Relaxed structures: GeSb2Te4

Films of GeSb2Te4 with (10-11) faces were cut to different thicknesses. Each has the bulk's composition, and bare surfaces. Indices refer to the conventional cell of the ordered crystal (R-3m). The in-plane lattice was held at the bulk's, and all atoms relaxed.

The (10-11) surface of GeSb2Te4 (R-3m), 3.7 Å film, relaxed in PBEsol (Quantum ESPRESSO):
7
Lattice="13.1501 -0.0025 0 -0.684 4.1883 0 0 0 16.1444" pbc="T T F"
Te 7.834 3.429 6.09
Sb 6.416 1.048 6.983
Te 10.369 3.843 7.482
Ge 12.467 2.036 8.072
Te 1.414 0.231 8.663
Sb 5.367 3.026 9.161
Te 3.949 0.645 10.055
